Relaxed structures: MoReS2Se2

A uniaxial stress strained MoReS2Se2 along [010]. Positive strain is tensile. Indices refer to the conventional cell of the ordered crystal (Cm). The atoms and the rest of the lattice relaxed, so that the only stress is the imposed one.

MoReS2Se2 (Cm), relaxed in PBE+D3(BJ):
{"group": "Cm", "cell": {"a": 25.464, "b": 3.171, "c": 5.542, "beta": 102.08}, "sites": [["Mo", "2a", 0.1219, 0.5, 0.3081], ["Mo", "2a", 0.378, 0.5, 0.1989], ["Re", "2a", 0.1224, 0, 0.7601], ["Re", "2a", 0.3776, 0, 0.7316], ["S", "2a", 0.0573, 0, 0.3892], ["S", "2a", 0.3176, 0.5, 0.4897], ["S", "2a", 0.4378, 0.5, 0.6064], ["S", "2a", 0.4417, 0, 0.109], ["Se", "2a", 0.0563, 0.5, 0.8894], ["Se", "2a", 0.1882, 0.5, 0.0183], ["Se", "2a", 0.1954, 0, 0.5196], ["Se", "2a", 0.3058, 0, 0.9796]]}

MoReS2Se2 (Cm), -0.8% uniaxial strain along [010], relaxed in PBE+D3(BJ):
12
Lattice="3.1458 0.0001 0.0001 0.0009 -5.5512 0.0007 -1.5707 2.6697 -12.48" pbc="T T T"
S 0.002 1.758 -11.03
S 1.576 -1.022 -10.927
Re 0.003 -2.049 -9.426
Mo 1.574 0.92 -9.434
S 1.576 -1.016 -7.926
Se 0.002 -3.802 -7.627
Se 0.001 -1.846 -4.876
Se 1.573 0.897 -4.698
Re 0.001 -3.567 -3.055
Mo 1.574 -1.06 -3.043
Se 1.574 -4.641 -1.404
S 0.001 -1.86 -1.429

MoReS2Se2 (Cm), -1.6% uniaxial strain along [010], relaxed in PBE+D3(BJ):
12
Lattice="3.1204 0.0001 0.0002 0.0008 -5.5606 0.001 -1.5584 2.6748 -12.5098" pbc="T T T"
S 0.002 1.766 -11.062
S 1.563 -1.017 -10.951
Mo 1.562 0.928 -9.457
Re 0.003 -2.057 -9.448
S 1.563 -1.011 -7.947
Se 0.002 -3.804 -7.642
Se 0.001 -1.853 -4.887
Se 1.56 0.894 -4.708
Re 0.001 -3.573 -3.061
Mo 1.561 -1.063 -3.049
Se 1.561 -4.654 -1.407
S 0.001 -1.869 -1.43

MoReS2Se2 (Cm), -2.4% uniaxial strain along [010], relaxed in PBE+D3(BJ) (doubtful: the cells may differ in a second way, such as a distortion that only some of them made, so their differences needn't come from the stated change):
12
Lattice="3.095 0.0001 0.0001 0.0009 -5.5702 -0.0019 -1.5452 2.673 -12.4909" pbc="T T T"
S 1.55 -1.039 -11.053
S 0.003 1.822 -10.929
Re 0.002 -1.846 -9.429
Mo 1.551 0.738 -9.443
S 1.55 -1.021 -7.803
Se 0.004 -3.765 -7.735
Se 0.001 -1.882 -4.894
Se 1.547 0.877 -4.716
Re 0 -3.595 -3.059
Mo 1.548 -1.087 -3.058
Se 1.548 -4.69 -1.414
S 0.001 -1.894 -1.423

MoReS2Se2 (Cm), -2.4% uniaxial strain along [010], other dimensions held, relaxed in PBE+D3(BJ) (doubtful: the cells may differ in a second way, such as a distortion that only some of them made, so their differences needn't come from the stated change):
12
Lattice="3.095 0.0001 0.0002 0.0008 -5.5429 -0.0001 -1.5454 2.664 -12.4594" pbc="T T T"
S 1.55 -1.032 -11.03
S 0.003 1.812 -10.911
Re 0.002 -1.836 -9.405
Mo 1.551 0.74 -9.419
S 1.55 -1.013 -7.776
Se 0.004 -3.746 -7.705
Se 0 -1.87 -4.885
Se 1.547 0.876 -4.714
Re 0 -3.582 -3.049
Mo 1.548 -1.075 -3.049
Se 1.548 -4.663 -1.398
S 0 -1.881 -1.415
